Relaxed structures: HfZr2PtTe8

In HfZr2PtTe8, one Te atom in 32 (site 3 of 8) was replaced by Se, Sb or Bi. All runs used one cell of 48 atoms, in which the atoms and the lattice relaxed.

HfZr2PtTe8 (P3m1), relaxed in r2SCAN+D3(BJ):
{"group": "P3m1", "cell": {"a": 3.987, "c": 25.572}, "sites": [["Hf", "1a", 0, 0, 0.2391], ["Pt", "1a", 0, 0, 0.999], ["Te", "1b", "1/3", "2/3", 0.1709], ["Te", "1b", "1/3", "2/3", 0.4313], ["Te", "1b", "1/3", "2/3", 0.6927], ["Te", "1b", "1/3", "2/3", 0.9452], ["Te", "1c", "2/3", "1/3", 0.0528], ["Te", "1c", "2/3", "1/3", 0.3066], ["Te", "1c", "2/3", "1/3", 0.5696], ["Te", "1c", "2/3", "1/3", 0.831], ["Zr", "1a", 0, 0, 0.5005], ["Zr", "1a", 0, 0, 0.7614]]}

HfZr2PtTe8 (P3m1), relaxed in rVV10:
{"group": "P3m1", "cell": {"a": 4.038, "c": 25.779}, "sites": [["Hf", "1a", 0, 0, 0.2402], ["Pt", "1a", 0, 0, 0.9995], ["Te", "1b", "1/3", "2/3", 0.1713], ["Te", "1b", "1/3", "2/3", 0.4305], ["Te", "1b", "1/3", "2/3", 0.6909], ["Te", "1b", "1/3", "2/3", 0.9444], ["Te", "1c", "2/3", "1/3", 0.0547], ["Te", "1c", "2/3", "1/3", 0.3083], ["Te", "1c", "2/3", "1/3", 0.5697], ["Te", "1c", "2/3", "1/3", 0.8303], ["Zr", "1a", 0, 0, 0.5001], ["Zr", "1a", 0, 0, 0.7602]]}

HfZr2PtTe8 (P3m1), relaxed in HSE06+D3(BJ):
{"group": "P3m1", "cell": {"a": 3.909, "c": 24.385}, "sites": [["Hf", "1a", 0, 0, 0.2383], ["Pt", "1a", 0, 0, 0.9992], ["Te", "1b", "1/3", "2/3", 0.166], ["Te", "1b", "1/3", "2/3", 0.4279], ["Te", "1b", "1/3", "2/3", 0.6896], ["Te", "1b", "1/3", "2/3", 0.9429], ["Te", "1c", "2/3", "1/3", 0.0555], ["Te", "1c", "2/3", "1/3", 0.3098], ["Te", "1c", "2/3", "1/3", 0.5732], ["Te", "1c", "2/3", "1/3", 0.8352], ["Zr", "1a", 0, 0, 0.5005], ["Zr", "1a", 0, 0, 0.7619]]}

Se substituting for Te (site 3 of 8) in HfZr2PtTe8 (P3m1), 1 in 32, relaxed in r2SCAN+D3(BJ):
{"group": "P3m1", "cell": {"a": 7.966, "c": 25.538}, "sites": [["Hf", "1c", "2/3", "1/3", 0.7604], ["Hf", "3d", 0.1667, 0.3334, 0.7605], ["Pt", "1c", "2/3", "1/3", 0.0008], ["Pt", "3d", 0.1667, 0.3334, 0.0009], ["Se", "1a", 0, 0, 0.4404], ["Te", "1a", 0, 0, 0.1693], ["Te", "1a", 0, 0, 0.6927], ["Te", "1a", 0, 0, 0.9469], ["Te", "1b", "1/3", "2/3", 0.0548], ["Te", "1b", "1/3", "2/3", 0.308], ["Te", "1b", "1/3", "2/3", 0.5665], ["Te", "1b", "1/3", "2/3", 0.8288], ["Te", "3d", 0, 0.5, 0.9469], ["Te", "3d", 0.0001, 0.5, 0.6928], ["Te", "3d", 0.0008, 0.5004, 0.4295], ["Te", "3d", 0.3324, 0.1662, 0.3083], ["Te", "3d", 0.3333, 0.1666, 0.8288], ["Te", "3d", 0.3334, 0.1667, 0.0548], ["Te", "3d", 0.3348, 0.1674, 0.5683], ["Te", "3d", 0.5002, 0.0005, 0.1696], ["Zr", "1c", "2/3", "1/3", 0.2397], ["Zr", "1c", "2/3", "1/3", 0.4986], ["Zr", "3d", 0.1635, 0.3271, 0.498], ["Zr", "3d", 0.1666, 0.3332, 0.2392]]}

Se substituting for Te (site 3 of 8) in HfZr2PtTe8 (P3m1), 1 in 32, relaxed in rVV10:
{"group": "P3m1", "cell": {"a": 8.065, "c": 25.74}, "sites": [["Hf", "1c", "2/3", "1/3", 0.7593], ["Hf", "3d", 0.1667, 0.3335, 0.7593], ["Pt", "1c", "2/3", "1/3", 0.0005], ["Pt", "3d", 0.1667, 0.3334, 0.0005], ["Se", "1a", 0, 0, 0.4398], ["Te", "1a", 0, 0, 0.1701], ["Te", "1a", 0, 0, 0.691], ["Te", "1a", 0, 0, 0.9452], ["Te", "1b", "1/3", "2/3", 0.0559], ["Te", "1b", "1/3", "2/3", 0.3097], ["Te", "1b", "1/3", "2/3", 0.5671], ["Te", "1b", "1/3", "2/3", 0.8284], ["Te", "3d", 0, 0.5, 0.9452], ["Te", "3d", 0.0001, 0.5001, 0.691], ["Te", "3d", 0.0008, 0.5004, 0.4293], ["Te", "3d", 0.3323, 0.1661, 0.3102], ["Te", "3d", 0.3333, 0.1666, 0.8284], ["Te", "3d", 0.3334, 0.1667, 0.0558], ["Te", "3d", 0.3347, 0.1674, 0.569], ["Te", "3d", 0.5002, 0.0005, 0.1704], ["Zr", "1c", "2/3", "1/3", 0.241], ["Zr", "1c", "2/3", "1/3", 0.4989], ["Zr", "3d", 0.1633, 0.3265, 0.4981], ["Zr", "3d", 0.1666, 0.3331, 0.2405]]}

Se substituting for Te (site 3 of 8) in HfZr2PtTe8 (P3m1), 1 in 32, relaxed in HSE06+D3(BJ):
{"group": "P3m1", "cell": {"a": 7.807, "c": 24.363}, "sites": [["Hf", "1c", "2/3", "1/3", 0.7611], ["Hf", "3d", 0.1667, 0.3334, 0.7611], ["Pt", "1c", "2/3", "1/3", 0.0007], ["Pt", "3d", 0.1667, 0.3334, 0.0007], ["Se", "1a", 0, 0, 0.4362], ["Te", "1a", 0, 0, 0.1651], ["Te", "1a", 0, 0, 0.6894], ["Te", "1a", 0, 0, 0.9443], ["Te", "1b", "1/3", "2/3", 0.0572], ["Te", "1b", "1/3", "2/3", 0.3109], ["Te", "1b", "1/3", "2/3", 0.57], ["Te", "1b", "1/3", "2/3", 0.8337], ["Te", "3d", 0, 0.5, 0.9442], ["Te", "3d", 0.0002, 0.5001, 0.6895], ["Te", "3d", 0.0006, 0.5003, 0.4261], ["Te", "3d", 0.332, 0.166, 0.3114], ["Te", "3d", 0.3333, 0.1667, 0.8336], ["Te", "3d", 0.3334, 0.1667, 0.0572], ["Te", "3d", 0.3343, 0.1671, 0.5719], ["Te", "3d", 0.5003, 0.0006, 0.1654], ["Zr", "1c", "2/3", "1/3", 0.2393], ["Zr", "1c", "2/3", "1/3", 0.4988], ["Zr", "3d", 0.1635, 0.3269, 0.498], ["Zr", "3d", 0.1666, 0.3332, 0.2386]]}

Sb substituting for Te (site 3 of 8) in HfZr2PtTe8 (P3m1), 1 in 32, relaxed in r2SCAN+D3(BJ):
{"group": "P3m1", "cell": {"a": 7.971, "c": 25.541}, "sites": [["Hf", "1c", "2/3", "1/3", 0.76], ["Hf", "3d", 0.1667, 0.3334, 0.7601], ["Pt", "1c", "2/3", "1/3", 0.0012], ["Pt", "3d", 0.1667, 0.3334, 0.0012], ["Sb", "1a", 0, 0, 0.4285], ["Te", "1a", 0, 0, 0.1701], ["Te", "1a", 0, 0, 0.6925], ["Te", "1a", 0, 0, 0.9473], ["Te", "1b", "1/3", "2/3", 0.0552], ["Te", "1b", "1/3", "2/3", 0.3085], ["Te", "1b", "1/3", "2/3", 0.5673], ["Te", "1b", "1/3", "2/3", 0.8284], ["Te", "3d", 0.0001, 0.5, 0.9472], ["Te", "3d", 0.0002, 0.5001, 0.6924], ["Te", "3d", 0.3309, 0.1654, 0.3092], ["Te", "3d", 0.3335, 0.1667, 0.8284], ["Te", "3d", 0.3335, 0.1667, 0.0551], ["Te", "3d", 0.3341, 0.167, 0.5682], ["Te", "3d", 0.5006, 0.0012, 0.1705], ["Te", "3d", 0.5006, 0.0012, 0.4298], ["Zr", "1c", "2/3", "1/3", 0.2407], ["Zr", "1c", "2/3", "1/3", 0.4988], ["Zr", "3d", 0.1648, 0.3296, 0.4985], ["Zr", "3d", 0.1666, 0.3332, 0.2398]]}

Sb substituting for Te (site 3 of 8) in HfZr2PtTe8 (P3m1), 1 in 32, relaxed in rVV10:
{"group": "P3m1", "cell": {"a": 8.069, "c": 25.767}, "sites": [["Hf", "1c", "2/3", "1/3", 0.7593], ["Hf", "3d", 0.1667, 0.3333, 0.7594], ["Pt", "1c", "2/3", "1/3", 0.0007], ["Pt", "3d", 0.1667, 0.3334, 0.0008], ["Sb", "1a", 0, 0, 0.4283], ["Te", "1a", 0, 0, 0.1704], ["Te", "1a", 0, 0, 0.6911], ["Te", "1a", 0, 0, 0.9455], ["Te", "1b", "1/3", "2/3", 0.0561], ["Te", "1b", "1/3", "2/3", 0.3098], ["Te", "1b", "1/3", "2/3", 0.5682], ["Te", "1b", "1/3", "2/3", 0.8283], ["Te", "3d", 0.0001, 0.5, 0.9455], ["Te", "3d", 0.0002, 0.5001, 0.691], ["Te", "3d", 0.3311, 0.1655, 0.3104], ["Te", "3d", 0.3334, 0.1667, 0.8283], ["Te", "3d", 0.3335, 0.1667, 0.056], ["Te", "3d", 0.3341, 0.167, 0.5691], ["Te", "3d", 0.5005, 0.001, 0.4298], ["Te", "3d", 0.5005, 0.001, 0.1707], ["Zr", "1c", "2/3", "1/3", 0.2413], ["Zr", "1c", "2/3", "1/3", 0.4992], ["Zr", "3d", 0.1649, 0.3297, 0.499], ["Zr", "3d", 0.1667, 0.3333, 0.2406]]}

Sb substituting for Te (site 3 of 8) in HfZr2PtTe8 (P3m1), 1 in 32, relaxed in HSE06+D3(BJ):
{"group": "P3m1", "cell": {"a": 7.803, "c": 24.392}, "sites": [["Hf", "1c", "2/3", "1/3", 0.7611], ["Hf", "3d", 0.1667, 0.3334, 0.7612], ["Pt", "1c", "2/3", "1/3", 0.0009], ["Pt", "3d", 0.1667, 0.3334, 0.001], ["Sb", "1a", 0, 0, 0.4244], ["Te", "1a", 0, 0, 0.1654], ["Te", "1a", 0, 0, 0.6896], ["Te", "1a", 0, 0, 0.9445], ["Te", "1b", "1/3", "2/3", 0.0576], ["Te", "1b", "1/3", "2/3", 0.311], ["Te", "1b", "1/3", "2/3", 0.5709], ["Te", "1b", "1/3", "2/3", 0.8336], ["Te", "3d", 0.0002, 0.5001, 0.9445], ["Te", "3d", 0.0002, 0.5001, 0.6895], ["Te", "3d", 0.33, 0.165, 0.3119], ["Te", "3d", 0.3335, 0.1667, 0.8336], ["Te", "3d", 0.3336, 0.1668, 0.0575], ["Te", "3d", 0.334, 0.167, 0.5719], ["Te", "3d", 0.5005, 0.001, 0.4263], ["Te", "3d", 0.5007, 0.0014, 0.1659], ["Zr", "1c", "2/3", "1/3", 0.2399], ["Zr", "1c", "2/3", "1/3", 0.499], ["Zr", "3d", 0.165, 0.3299, 0.4986], ["Zr", "3d", 0.1666, 0.3332, 0.2388]]}

Bi substituting for Te (site 3 of 8) in HfZr2PtTe8 (P3m1), 1 in 32, relaxed in r2SCAN+D3(BJ):
{"group": "P3m1", "cell": {"a": 7.966, "c": 25.605}, "sites": [["Bi", "1a", 0, 0, 0.4245], ["Hf", "1c", "2/3", "1/3", 0.7605], ["Hf", "3d", 0.1667, 0.3333, 0.7605], ["Pt", "1c", "2/3", "1/3", 0.001], ["Pt", "3d", 0.1667, 0.3334, 0.0011], ["Te", "1a", 0, 0, 0.1696], ["Te", "1a", 0, 0, 0.693], ["Te", "1a", 0, 0, 0.9472], ["Te", "1b", "1/3", "2/3", 0.055], ["Te", "1b", "1/3", "2/3", 0.3078], ["Te", "1b", "1/3", "2/3", 0.5686], ["Te", "1b", "1/3", "2/3", 0.8287], ["Te", "3d", 0, 0.5, 0.693], ["Te", "3d", 0.0001, 0.5, 0.9472], ["Te", "3d", 0.3312, 0.1656, 0.3083], ["Te", "3d", 0.3334, 0.1667, 0.8287], ["Te", "3d", 0.3335, 0.1667, 0.0549], ["Te", "3d", 0.3336, 0.1668, 0.5687], ["Te", "3d", 0.5005, 0.001, 0.4304], ["Te", "3d", 0.5006, 0.0012, 0.1699], ["Zr", "1c", "2/3", "1/3", 0.2398], ["Zr", "1c", "2/3", "1/3", 0.4994], ["Zr", "3d", 0.1665, 0.333, 0.4999], ["Zr", "3d", 0.1668, 0.3336, 0.2391]]}

Bi substituting for Te (site 3 of 8) in HfZr2PtTe8 (P3m1), 1 in 32, relaxed in rVV10:
{"group": "P3m1", "cell": {"a": 8.063, "c": 25.845}, "sites": [["Bi", "1a", 0, 0, 0.4241], ["Hf", "1c", "2/3", "1/3", 0.7598], ["Hf", "3d", 0.1666, 0.3333, 0.7598], ["Pt", "1c", "2/3", "1/3", 0.0006], ["Pt", "3d", 0.1667, 0.3334, 0.0007], ["Te", "1a", 0, 0, 0.1699], ["Te", "1a", 0, 0, 0.6916], ["Te", "1a", 0, 0, 0.9455], ["Te", "1b", "1/3", "2/3", 0.0558], ["Te", "1b", "1/3", "2/3", 0.3092], ["Te", "1b", "1/3", "2/3", 0.5697], ["Te", "1b", "1/3", "2/3", 0.8285], ["Te", "3d", 0.0001, 0.5, 0.9455], ["Te", "3d", 0.3315, 0.1658, 0.3095], ["Te", "3d", 0.3334, 0.1667, 0.8285], ["Te", "3d", 0.3335, 0.1667, 0.0558], ["Te", "3d", 0.3335, 0.1667, 0.5695], ["Te", "3d", 0.5, 0.0001, 0.6916], ["Te", "3d", 0.5004, 0.0007, 0.4303], ["Te", "3d", 0.5005, 0.001, 0.1701], ["Zr", "1c", "2/3", "1/3", 0.2404], ["Zr", "1c", "2/3", "1/3", 0.4999], ["Zr", "3d", 0.1668, 0.3336, 0.2398], ["Zr", "3d", 0.1669, 0.3339, 0.5006]]}

Bi substituting for Te (site 3 of 8) in HfZr2PtTe8 (P3m1), 1 in 32, relaxed in HSE06+D3(BJ):
{"group": "P3m1", "cell": {"a": 7.794, "c": 24.475}, "sites": [["Bi", "1a", 0, 0, 0.4211], ["Hf", "1c", "2/3", "1/3", 0.7616], ["Hf", "3d", 0.1667, 0.3333, 0.7616], ["Pt", "1c", "2/3", "1/3", 0.0007], ["Pt", "3d", 0.1667, 0.3334, 0.0008], ["Te", "1a", 0, 0, 0.1649], ["Te", "1a", 0, 0, 0.6901], ["Te", "1a", 0, 0, 0.9445], ["Te", "1b", "1/3", "2/3", 0.0573], ["Te", "1b", "1/3", "2/3", 0.3104], ["Te", "1b", "1/3", "2/3", 0.5726], ["Te", "1b", "1/3", "2/3", 0.8338], ["Te", "3d", 0.0001, 0.5001, 0.9444], ["Te", "3d", 0.3314, 0.1657, 0.3108], ["Te", "3d", 0.3334, 0.1667, 0.8339], ["Te", "3d", 0.3335, 0.1667, 0.0572], ["Te", "3d", 0.3337, 0.1669, 0.5725], ["Te", "3d", 0.5, 0.0001, 0.6901], ["Te", "3d", 0.5003, 0.0006, 0.4268], ["Te", "3d", 0.5005, 0.001, 0.1651], ["Zr", "1c", "2/3", "1/3", 0.2386], ["Zr", "1c", "2/3", "1/3", 0.4996], ["Zr", "3d", 0.1668, 0.3336, 0.2381], ["Zr", "3d", 0.1668, 0.3337, 0.5002]]}
